Relaxed structures: Zr3PtNi2Zn3

In Zr3PtNi2Zn3, every Ni atom was replaced by Cu or Rh. Each began in the structure of Zr3PtNi2Zn3, and the atoms and the lattice relaxed within its symmetry.

Zr3PtNi2Zn3 (P-62m), relaxed in LDA (Quantum ESPRESSO):
{"group": "P-62m", "cell": {"a": 6.85, "c": 3.387}, "sites": [["Ni", "2d", "1/3", "2/3", 0.5], ["Pt", "1a", 0, 0, 0], ["Zn", "3g", 0, 0.7245, 0.5], ["Zr", "3f", 0, 0.404, 0]]}

Zr3PtNi2Zn3 (P-62m), relaxed in TM (VASP):
{"group": "P-62m", "cell": {"a": 6.956, "c": 3.417}, "sites": [["Ni", "2d", "1/3", "2/3", 0.5], ["Pt", "1a", 0, 0, 0], ["Zn", "3g", 0, 0.7233, 0.5], ["Zr", "3f", 0, 0.4022, 0]]}

Zr3PtNi2Zn3 (P-62m), relaxed in AM05 (SIESTA):
{"group": "P-62m", "cell": {"a": 6.906, "c": 3.388}, "sites": [["Ni", "2d", "1/3", "2/3", 0.5], ["Pt", "1a", 0, 0, 0], ["Zn", "3g", 0, 0.7238, 0.5], ["Zr", "3f", 0, 0.4036, 0]]}

Zr3PtCu2Zn3 (P-62m), relaxed in r2SCAN (our DFT code) (doubtful: it relaxed to a cell whose proportions differ from the given one's by over 8%):
{"group": "P-62m", "cell": {"a": 6.91, "c": 3.614}, "sites": [["Cu", "2d", "1/3", "2/3", 0.5], ["Pt", "1a", 0, 0, 0], ["Zn", "3g", 0, 0.7296, 0.5], ["Zr", "3f", 0, 0.4024, 0]]}

Zr3PtCu2Zn3 (P-62m), relaxed in TM (VASP):
{"group": "P-62m", "cell": {"a": 7.055, "c": 3.392}, "sites": [["Cu", "2d", "1/3", "2/3", 0.5], ["Pt", "1a", 0, 0, 0], ["Zn", "3g", 0, 0.7213, 0.5], ["Zr", "3f", 0, 0.3947, 0]]}

Zr3PtRh2Zn3 (P-62m), relaxed in LDA (Quantum ESPRESSO):
{"group": "P-62m", "cell": {"a": 7.029, "c": 3.397}, "sites": [["Pt", "1a", 0, 0, 0], ["Rh", "2d", "1/3", "2/3", 0.5], ["Zn", "3g", 0, 0.7316, 0.5], ["Zr", "3f", 0, 0.4025, 0]]}

Zr3PtRh2Zn3 (P-62m), relaxed in r2SCAN (our DFT code):
{"group": "P-62m", "cell": {"a": 7.118, "c": 3.48}, "sites": [["Pt", "1a", 0, 0, 0], ["Rh", "2d", "1/3", "2/3", 0.5], ["Zn", "3g", 0, 0.7337, 0.5], ["Zr", "3f", 0, 0.4042, 0]]}

Zr3PtRh2Zn3 (P-62m), relaxed in TM (VASP):
{"group": "P-62m", "cell": {"a": 7.151, "c": 3.403}, "sites": [["Pt", "1a", 0, 0, 0], ["Rh", "2d", "1/3", "2/3", 0.5], ["Zn", "3g", 0, 0.7313, 0.5], ["Zr", "3f", 0, 0.4009, 0]]}

Zr3PtRh2Zn3 (P-62m), relaxed in AM05 (SIESTA):
{"group": "P-62m", "cell": {"a": 7.094, "c": 3.417}, "sites": [["Pt", "1a", 0, 0, 0], ["Rh", "2d", "1/3", "2/3", 0.5], ["Zn", "3g", 0, 0.7315, 0.5], ["Zr", "3f", 0, 0.4019, 0]]}

Zr3PtRh2Zn3 (P-62m), held on the lattice of Zr3PtNi2Zn3, relaxed in PBEsol (our DFT code):
{"group": "P-62m", "cell": {"a": 6.92, "c": 3.423}, "sites": [["Pt", "1a", 0, 0, 0], ["Rh", "2d", "1/3", "2/3", 0.5], ["Zn", "3g", 0, 0.7333, 0.5], ["Zr", "3f", 0, 0.404, 0]]}

Zr3PtRh2Zn3 (P-62m), held on the lattice of Zr3PtNi2Zn3, relaxed in r2SCAN (our DFT code):
{"group": "P-62m", "cell": {"a": 6.955, "c": 3.461}, "sites": [["Pt", "1a", 0, 0, 0], ["Rh", "2d", "1/3", "2/3", 0.5], ["Zn", "3g", 0, 0.7347, 0.5], ["Zr", "3f", 0, 0.405, 0]]}

Zr3PtRh2Zn3 (P-62m), held on the lattice of Zr3PtNi2Zn3, relaxed in TM (VASP):
{"group": "P-62m", "cell": {"a": 6.954, "c": 3.417}, "sites": [["Pt", "1a", 0, 0, 0], ["Rh", "2d", "1/3", "2/3", 0.5], ["Zn", "3g", 0, 0.7322, 0.5], ["Zr", "3f", 0, 0.4025, 0]]}
